Crystal record: VCr2O6 (Cmmm)

VCr2O6 was built from VCr2O6 (P42/mnm) by rearranging the V and Cr atoms into a pattern of space group Cmmm.

Method
VASP relaxed the cell in PBEsol, with PBE PAW potentials (O, V_sv, Cr_pv), a 520 eV cutoff, Gaussian smearing of 0.1 eV. That geometry also served for r2SCAN (VASP). A copy was also relaxed with the machine-learned potential PET-OMat-S.

Computing times, on virtual CPUs of a shared server
Method | k-points | One run
PBEsol (VASP) | 7×7×4 | 4 min on 12 CPUs
r2SCAN (VASP) | 7×7×4 | 5.9 min on 16 CPUs
PET-OMat-S | n/a | under 1 s on 1 CPU
One run is the wall time to compute the 18-atom cell from scratch, at fixed geometry with those k-points, plus any analysis of its bands, orbitals and charges, which differs between methods.

The density of states is a broadened average over interpolated bands, and can be 20% or more from the value at the Fermi level itself. PBEsol often misses the gap of magnetic compounds like this one. Bulk VCr2O6 (Cmmm order) was computed with parallel spins. At its relaxed geometry under PBEsol, the lower of two antiparallel starts ends about 50 meV per magnetic atom higher, and no other order was tried.

Structure
Orthorhombic, Cmmm (No. 65), with a = 6.273 Å, b = 6.318 Å, c = 8.579 Å
O 4j (0, 0.302, 1/2), 8n (0, 0.303, 0.171), 8o (0.198, 0, 0.334), 4g (0.198, 0, 0)
V 4l (0, 1/2, 0.333)
Cr 4k (0, 0, 0.166), 2b (0, 1/2, 0), 2d (0, 0, 1/2)

Properties
Property | PBEsol | PET-OMat-S | r2SCAN
Formation energy (eV/atom) | −2.166 | n/a | n/a
Spin moment per atom (μB) | 0.56 | n/a | 0.56
Volume per atom (Å³) | 9.45 | 10.19 | n/a
Density of states within 0.4 eV of E_F (states/eV per atom) | 0.41 | n/a | 0.28

It has no band gap in PBEsol, and the states at the Fermi level are mainly Cr d, V d and O p.

Stability
At 0 K, PET-OMat-S finds it unstable, with imaginary vibration at the zone centre (down to 106i cm⁻¹).